Computed properties of Ni3Pd2Al (C2/m)

This crystal was derived from Ni3Cu2Ga (P-3m1) by replacing Ga by Al, then replacing Cu by Pd.

Method
Our DFT code relaxed the cell in r2SCAN, with our DFT code's soft PAW datasets, plane waves to 500 eV, Gaussian smearing of 0.1 eV. That geometry also served for the hybrid HSE06 (our DFT code). A copy was also relaxed with PBEsol (our DFT code) and the machine-learned potential PET-OMat-S.

Computing times, on virtual CPUs of a shared Intel Xeon server
Method | k-points | One run
r2SCAN (our DFT code) | 10×10×7 | 2.2 min on 1 CPU
r2SCAN (VASP) | 10×10×7 | not given
PBEsol (our DFT code) | 10×10×7 | 1.9 min on 1 CPU
TASK (VASP) | 10×10×7 | not given
HSE06 (our DFT code) | 8×8×6 | 92 s on 4 CPUs
PET-OMat-S | n/a | under 1 s on 1 CPU
PBEsol+DMFT (w2dynamics) | 10×10×6 | not given
One run is the wall time to compute the 6-atom cell from scratch, at fixed geometry with those k-points, plus any analysis of its bands, orbitals and charges, which differs between methods. DMFT's k-points and times are for primitive cells, which can have fewer atoms, and one run covers its bands and all the iterations of its loop.

A machine-learned potential finds that this structure, once disturbed, distorts and gains at least 68 meV per atom. The properties listed below are for a state with no moment on Ni. HSE06 tends to make a metal's bands too wide and its moments too large, so a GGA is often nearer to measurement. The density of states is a broadened average over interpolated bands, and can be 20% or more from the value at the Fermi level itself.

Structure
The crystal is monoclinic (C2/m). Its primitive cell in fractional coordinates:
a, b, c = 4.077, 4.077, 5.073 Å; α, β, γ = 93.73°, 93.73°, 62.49°
Ni 0 0 0
Ni 0.335 0.335 0.3468
Ni 0.665 0.665 0.6532
Pd 0.3306 0.3306 0.8391
Pd 0.6694 0.6694 0.1609
Al 0 0 0.5

Stability
At 0 K, PBEsol finds it unstable against strain.

Properties
Property | r2SCAN | HSE06 | PBEsol | PET-OMat-S
Formation energy (eV/atom) | −0.192 | n/a | −0.232 | −0.232
Volume per atom (Å³) | 12.43 | n/a | 12.30 | 12.77
Density of states at E_F (states/eV per atom) | 1.05 | 0.54 | 1.11 | n/a
Highest phonon at Γ (cm⁻¹) | n/a | n/a | 291 | 285

It has no band gap in r2SCAN, and the states at the Fermi level are mainly Ni d and Pd d. It has none in HSE06 either. Dynamical mean-field theory (PBEsol+DMFT in w2dynamics; U = 8.5 eV and J = 0.93 eV on Ni d; U = 5.1 eV and J = 0.7 eV on Pd d) describes the paramagnet at 600 K. Such results depend on U and J. The paramagnet is a Fermi liquid. It has a mass enhancement of 2.0 and no large unscreened d moment.